Relaxed structures: Tl3VSe4

In Tl3VSe4, one Se atom in 16 was replaced by P, As or I. All runs used one cell of 32 atoms, in which the atoms and the lattice relaxed.

Tl3VSe4 (I-43m), relaxed in PBEsol (VASP):
{"group": "I-43m", "cell": {"a": 7.658}, "sites": [["Se", "8c", 0.1716, 0.1716, 0.1716], ["Tl", "6b", 0, 0, 0.5], ["V", "2a", 0, 0, 0]]}

P substituting for Se in Tl3VSe4 (I-43m), 1 in 16, spin-polarized, relaxed in PBEsol (VASP):
{"group": "R3m", "cell": {"a": 10.733, "c": 26.617}, "sites": [["P", "3a", 0, 0, 0.1646], ["Se", "3a", 0, 0, 0.4134], ["Se", "3a", 0, 0, 0.6676], ["Se", "3a", 0, 0, 0.914], ["Se", "9b", 0.2171, 0.4343, 0.9439], ["Se", "9b", 0.2177, 0.4354, 0.6943], ["Se", "9b", 0.2178, 0.4356, 0.4486], ["Se", "9b", 0.2183, 0.4367, 0.195], ["Tl", "9b", 0.0022, 0.5011, 0.0019], ["Tl", "9b", 0.0027, 0.5014, 0.7497], ["Tl", "9b", 0.1675, 0.3351, 0.5822], ["Tl", "9b", 0.1764, 0.3528, 0.8307], ["V", "3a", 0, 0, 0.2491], ["V", "3a", 0, 0, 0.4992], ["V", "3a", 0, 0, 0.7533], ["V", "3a", 0, 0, 0.9995]]}

As substituting for Se in Tl3VSe4 (I-43m), 1 in 16, spin-polarized, relaxed in PBEsol (VASP):
{"group": "R3m", "cell": {"a": 10.713, "c": 26.838}, "sites": [["As", "3a", 0, 0, 0.1614], ["Se", "3a", 0, 0, 0.4137], ["Se", "3a", 0, 0, 0.667], ["Se", "3a", 0, 0, 0.9136], ["Se", "9b", 0.2172, 0.4345, 0.944], ["Se", "9b", 0.2178, 0.4356, 0.6936], ["Se", "9b", 0.2178, 0.4356, 0.4475], ["Se", "9b", 0.2184, 0.4368, 0.1949], ["Tl", "9b", 0.0012, 0.5006, 0.2498], ["Tl", "9b", 0.0044, 0.5022, 0.0022], ["Tl", "9b", 0.0065, 0.5033, 0.7508], ["Tl", "9b", 0.1713, 0.3427, 0.8324], ["V", "3a", 0, 0, 0.2494], ["V", "3a", 0, 0, 0.4988], ["V", "3a", 0, 0, 0.7519], ["V", "3a", 0, 0, 0.9985]]}

I substituting for Se in Tl3VSe4 (I-43m), 1 in 16, spin-polarized, relaxed in PBEsol (VASP):
{"group": "R3m", "cell": {"a": 10.885, "c": 26.747}, "sites": [["I", "3a", 0, 0, 0.1584], ["Se", "3a", 0, 0, 0.4147], ["Se", "3a", 0, 0, 0.6624], ["Se", "3a", 0, 0, 0.9132], ["Se", "9b", 0.2182, 0.4365, 0.9485], ["Se", "9b", 0.219, 0.4381, 0.4426], ["Se", "9b", 0.2191, 0.4382, 0.1943], ["Se", "9b", 0.2203, 0.4406, 0.6951], ["Tl", "9b", 0.001, 0.5005, 0.9985], ["Tl", "9b", 0.0088, 0.5044, 0.252], ["Tl", "9b", 0.0332, 0.5166, 0.5046], ["Tl", "9b", 0.1682, 0.3365, 0.0813], ["V", "3a", 0, 0, 0.2547], ["V", "3a", 0, 0, 0.4996], ["V", "3a", 0, 0, 0.7473], ["V", "3a", 0, 0, 0.999]]}
